Orthorhombic PdNi4Si10 from first principles

PdNi4Si10 was derived from CoNi4Si10 (Immm; itself made from NiSi2 by substitution) by replacing Co by Pd.

Method
Structure relaxed by PBE in a DFT program. Relaxed separately: the machine-learned potential PET-OMat-S.

Computing times, on virtual CPUs of a shared Intel Xeon (Granite Rapids) server
Method | k-points | One run
PBE | 8×8×8 | 2 min on 2 CPUs
PET-OMat-S | n/a | under 1 s on 1 CPU
One run is the wall time to compute the 15-atom cell from scratch, at fixed geometry with those k-points, plus any analysis of its bands, orbitals and charges, which differs between methods.

The density of states is a broadened average over interpolated bands, and can be 20% or more from the value at the Fermi level itself. The properties listed below are for a state with no moment on Ni.

Structure
The crystal is orthorhombic (Immm). Its primitive cell in POSCAR format:
PdNi4Si10
1.0
-3.8793 0 0
0 5.5903 0
1.9397 -2.7952 -9.7112
Si Pd Ni
10 1 4
Direct
0.1056 0.3624 0.2112
0.1056 0.8488 0.2112
0.5 0.7266 0
0.5 0.2734 0
0.8944 0.1512 0.7888
0.8944 0.6376 0.7888
0.2992 0.5543 0.5983
0.2992 0.044 0.5983
0.7008 0.956 0.4017
0.7008 0.4457 0.4017
0 0 0
0.6035 0.6035 0.2069
0.3965 0.3965 0.7931
0.7975 0.7975 0.595
0.2025 0.2025 0.405

Properties
Formation energy (eV/atom): PBE gives −0.314, PET-OMat-S gives −0.314
Volume per atom (Å³): PBE gives 14.04, PET-OMat-S gives 13.91
Bulk modulus (GPa): PET-OMat-S gives 144
Density of states within 0.4 eV of E_F (states/eV per atom): PBE gives 0.30

It has no band gap in PBE, and the states at the Fermi level are mainly Si p, Ni d and Si s. The tight-binding model GFN1-xTB has no result, as it relaxes the crystal to another structure.

Stability
At 0 K, PET-OMat-S finds no imaginary vibration in a supercell of 60 atoms.